Al5BSb6 (P3m1)

Al5BSb6 was modelled from Al5BN6 (P3m1; itself made from AlN by substitution) by replacing N by Sb.

We optimised the atoms and lattice with plane-wave r2SCAN in VASP, keeping the symmetry. For comparison we relaxed it with PBEsol (VASP) and the machine-learned potential MACE-MPA-0.

Computing times, on virtual CPUs of a shared server
Method | k-points | One run
r2SCAN (VASP) | 7×7×1 | not given
r2SCAN (GPAW) | 7×7×1 | 6.4 min on 8 CPUs
PBEsol (VASP) | 7×7×1 | not given
LAK (VASP) | 7×7×1 | not given
MACE-MPA-0 | n/a | under 1 s on 1 CPU
One run is the wall time to compute the 12-atom cell from scratch, at fixed geometry with those k-points, plus any analysis of its bands, orbitals and charges, which differs between methods.

The hardness isn't simulated, but is estimated as 0.151 times the shear modulus, by Teter's empirical rule. In tests on known covalent crystals, that was typically within 20% of the measured hardness, and at times 50% off. It leaves out the hardening of real samples by alloying, dopants and other defects.

data_Al5BSb6
_symmetry_space_group_name_H-M 'P3m1'
_symmetry_Int_Tables_number 156
_cell_length_a 4.256
_cell_length_b 4.256
_cell_length_c 21.218
_cell_angle_alpha 90
_cell_angle_beta 90
_cell_angle_gamma 120
loop_
_atom_site_label
_atom_site_fract_x
_atom_site_fract_y
_atom_site_fract_z
B1 0.3333 0.6667 0.6703
Sb1 0.6667 0.3333 0.2939
Sb2 0.3333 0.6667 0.1226
Sb3 0.6667 0.3333 0.6374
Sb4 0.3333 0.6667 0.4652
Sb5 0.6667 0.3333 0.9514
Sb6 0.3333 0.6667 0.7796
Al1 0.6667 0.3333 0.1679
Al2 0.3333 0.6667 0.3392
Al3 0.6667 0.3333 0.5105
Al4 0.6667 0.3333 0.8255
Al5 0.3333 0.6667 0.9966

Method | Formation energy (eV/atom) | Volume per atom (Å³) | Bulk modulus (GPa) | Vickers hardness estimate (GPa)
r2SCAN | −0.045 | 27.74 | n/a | n/a
PBEsol | 0.082 | 27.44 | 57 | 4.4
MACE-MPA-0 | 0.006 | 28.03 | 58 | 3.8

It has no band gap in r2SCAN.

At 0 K, MACE-MPA-0 finds no imaginary vibration in a supercell of 48 atoms.